Co2NiTe6 (P-31m)

The starting structure is a calculated one from the Alexandria database (agm005690041).

The geometry is from r2SCAN+rVV10 (our DFT code, 500 eV cutoff) under symmetry constraints. Single-point runs followed with the hybrid HSE06 (our DFT code) and the hybrid HISS+SOC (our DFT code). Values from rVV10 (VASP) follow a separate relaxation.

Computing times, on virtual CPUs of a shared AMD EPYC server
Method | k-points | One run
r2SCAN+rVV10 (our DFT code) | 6×6×6 | 61 s on 1 CPU
r2SCAN+rVV10 (VASP) | 6×6×6 | not given
rVV10 (VASP) | 6×6×6 | not given
r2SCAN (our DFT code) | 6×6×6 | 32 s on 1 CPU
MS1 (VASP) | 6×6×6 | not given
HSE06 (our DFT code) | 6×6×6 | 93 s on 8 CPUs
HISS+SOC (our DFT code) | 6×6×6 | 5.9 min on 16 CPUs
PBEsol+DMFT (w2dynamics) | 6×6×6 | not given
One run is the wall time to compute the 9-atom cell from scratch, at fixed geometry with those k-points, plus any analysis of its bands, orbitals and charges, which differs between methods. DMFT's k-points and times are for primitive cells, which can have fewer atoms, and one run covers its bands and all the iterations of its loop.

The properties listed below are for a state with no moment on Co or Ni. HSE06 tends to make a metal's bands too wide and its moments too large, so a GGA is often nearer to measurement. HISS+SOC tends to make a metal's bands too wide and its moments too large, so a GGA is often nearer to measurement. HISS is a doubly range-separated hybrid on PBE, with exact exchange only at middle range. The density of states is a broadened average over interpolated bands, and can be 20% or more from the value at the Fermi level itself. A review of the runs doubts the density of states, as the k-mesh, or the interpolation on it, may be too coarse.

Method | Formation energy (eV/atom) | Volume per atom (Å³) | Density of states at E_F (states/eV per atom)
r2SCAN+rVV10 | −0.212 | 22.61 | 0.43
HSE06 | n/a | n/a | 0.31
rVV10 | −0.162 | 23.98 | 0.56
HISS+SOC | n/a | n/a | 0.28

It has no band gap in r2SCAN+rVV10, and the states at the Fermi level are mainly Te p and Co d. It has none in HSE06 or HISS+SOC either. Dynamical mean-field theory (PBEsol+DMFT in w2dynamics; U = 7.3 eV and J = 0.88 eV on Co d; U = 8.5 eV and J = 0.93 eV on Ni d; a static U of 2 eV on Te p) describes the paramagnet at 600 K. Such results depend on U and J, and some true Mott insulators stay metals. The paramagnet is a Fermi liquid. It has a mass enhancement of 1.1 and no large unscreened d moment.

At 0 K, LDA in our DFT code finds no imaginary vibration at the zone centre.

data_Co2NiTe6
_symmetry_space_group_name_H-M 'P-31m'
_symmetry_Int_Tables_number 162
_cell_length_a 6.569
_cell_length_b 6.569
_cell_length_c 5.445
_cell_angle_alpha 90
_cell_angle_beta 90
_cell_angle_gamma 120
loop_
_atom_site_label
_atom_site_fract_x
_atom_site_fract_y
_atom_site_fract_z
Co1 0.3333 0.6667 0
Ni1 0 0 0
Te1 0 0.3376 0.2384